Relaxed structures: Ta3NbMo4

In Ta3NbMo4, one Nb atom in 4 was replaced by Ti, V or Hf. All runs used one cell of 32 atoms, in which the atoms and the lattice relaxed.

Ta3NbMo4 (P4/mmm), relaxed in HSE06:
{"group": "P4/mmm", "cell": {"a": 4.535, "c": 6.416}, "sites": [["Mo", "4i", 0, 0.5, 0.2505], ["Nb", "1d", 0.5, 0.5, 0.5], ["Ta", "1a", 0, 0, 0], ["Ta", "1b", 0, 0, 0.5], ["Ta", "1c", 0.5, 0.5, 0]]}

Ti substituting for Nb in Ta3NbMo4 (P4/mmm), 1 in 4, relaxed in r2SCAN:
{"group": "I4/mmm", "cell": {"a": 9.087, "c": 12.851}, "sites": [["Mo", "16n", 0, 0.2496, 0.1247], ["Mo", "16n", 0, 0.2503, 0.375], ["Nb", "2a", 0, 0, 0], ["Nb", "4c", 0, 0.5, 0], ["Ta", "4d", 0, 0.5, 0.25], ["Ta", "4e", 0, 0, 0.2516], ["Ta", "8f", 0.25, 0.25, 0.25], ["Ta", "8h", 0.2485, 0.2485, 0.5], ["Ti", "2b", 0, 0, 0.5]]}

Ti substituting for Nb in Ta3NbMo4 (P4/mmm), 1 in 4, relaxed in PBEsol:
{"group": "I4/mmm", "cell": {"a": 9.026, "c": 12.765}, "sites": [["Mo", "16n", 0, 0.2497, 0.3753], ["Mo", "16n", 0, 0.2501, 0.1249], ["Nb", "2b", 0, 0, 0.5], ["Nb", "4c", 0, 0.5, 0], ["Ta", "4d", 0, 0.5, 0.25], ["Ta", "4e", 0, 0, 0.2486], ["Ta", "8f", 0.25, 0.25, 0.25], ["Ta", "8h", 0.2487, 0.2487, 0], ["Ti", "2a", 0, 0, 0]]}

Ti substituting for Nb in Ta3NbMo4 (P4/mmm), 1 in 4, relaxed in HSE06:
{"group": "I4/mmm", "cell": {"a": 9.059, "c": 12.812}, "sites": [["Mo", "16n", 0, 0.2495, 0.3755], ["Mo", "16n", 0, 0.2505, 0.125], ["Nb", "2b", 0, 0, 0.5], ["Nb", "4c", 0, 0.5, 0], ["Ta", "4d", 0, 0.5, 0.25], ["Ta", "4e", 0, 0, 0.2482], ["Ta", "8f", 0.25, 0.25, 0.25], ["Ta", "8h", 0.2484, 0.2484, 0], ["Ti", "2a", 0, 0, 0]]}

V substituting for Nb in Ta3NbMo4 (P4/mmm), 1 in 4, relaxed in r2SCAN:
{"group": "I4/mmm", "cell": {"a": 9.074, "c": 12.834}, "sites": [["Mo", "16n", 0, 0.2474, 0.3764], ["Mo", "16n", 0, 0.2504, 0.1251], ["Nb", "2a", 0, 0, 0], ["Nb", "4c", 0, 0.5, 0], ["Ta", "4d", 0, 0.5, 0.25], ["Ta", "4e", 0, 0, 0.2514], ["Ta", "8f", 0.25, 0.25, 0.25], ["Ta", "8h", 0.2486, 0.2486, 0.5], ["V", "2b", 0, 0, 0.5]]}

V substituting for Nb in Ta3NbMo4 (P4/mmm), 1 in 4, relaxed in PBEsol:
{"group": "I4/mmm", "cell": {"a": 9.014, "c": 12.748}, "sites": [["Mo", "16n", 0, 0.2475, 0.3764], ["Mo", "16n", 0, 0.2504, 0.125], ["Nb", "2a", 0, 0, 0], ["Nb", "4c", 0, 0.5, 0], ["Ta", "4d", 0, 0.5, 0.25], ["Ta", "4e", 0, 0, 0.2514], ["Ta", "8f", 0.25, 0.25, 0.25], ["Ta", "8h", 0.2486, 0.2486, 0.5], ["V", "2b", 0, 0, 0.5]]}

V substituting for Nb in Ta3NbMo4 (P4/mmm), 1 in 4, relaxed in HSE06:
{"group": "I4/mmm", "cell": {"a": 9.045, "c": 12.797}, "sites": [["Mo", "16n", 0, 0.247, 0.3767], ["Mo", "16n", 0, 0.2507, 0.125], ["Nb", "2a", 0, 0, 0], ["Nb", "4c", 0, 0.5, 0], ["Ta", "4d", 0, 0.5, 0.25], ["Ta", "4e", 0, 0, 0.2511], ["Ta", "8f", 0.25, 0.25, 0.25], ["Ta", "8h", 0.2489, 0.2489, 0.5], ["V", "2b", 0, 0, 0.5]]}

Hf substituting for Nb in Ta3NbMo4 (P4/mmm), 1 in 4, relaxed in r2SCAN:
{"group": "I4/mmm", "cell": {"a": 9.111, "c": 12.884}, "sites": [["Hf", "2a", 0, 0, 0], ["Mo", "16n", 0, 0.2491, 0.3755], ["Mo", "16n", 0, 0.253, 0.1263], ["Nb", "2b", 0, 0, 0.5], ["Nb", "4c", 0, 0.5, 0], ["Ta", "4d", 0, 0.5, 0.25], ["Ta", "4e", 0, 0, 0.2495], ["Ta", "8f", 0.25, 0.25, 0.25], ["Ta", "8h", 0.2497, 0.2497, 0]]}

Hf substituting for Nb in Ta3NbMo4 (P4/mmm), 1 in 4, relaxed in PBEsol:
{"group": "I4/mmm", "cell": {"a": 9.051, "c": 12.797}, "sites": [["Hf", "2a", 0, 0, 0], ["Mo", "16n", 0, 0.2492, 0.3755], ["Mo", "16n", 0, 0.2527, 0.1262], ["Nb", "2b", 0, 0, 0.5], ["Nb", "4c", 0, 0.5, 0], ["Ta", "4d", 0, 0.5, 0.25], ["Ta", "4e", 0, 0, 0.2498], ["Ta", "8f", 0.25, 0.25, 0.25], ["Ta", "8h", 0.2499, 0.2499, 0]]}

Hf substituting for Nb in Ta3NbMo4 (P4/mmm), 1 in 4, relaxed in HSE06:
{"group": "I4/mmm", "cell": {"a": 9.086, "c": 12.848}, "sites": [["Hf", "2a", 0, 0, 0], ["Mo", "16n", 0, 0.2488, 0.3757], ["Mo", "16n", 0, 0.2535, 0.1264], ["Nb", "2b", 0, 0, 0.5], ["Nb", "4c", 0, 0.5, 0], ["Ta", "4d", 0, 0.5, 0.25], ["Ta", "4e", 0, 0, 0.2494], ["Ta", "8f", 0.25, 0.25, 0.25], ["Ta", "8h", 0.2496, 0.2496, 0]]}
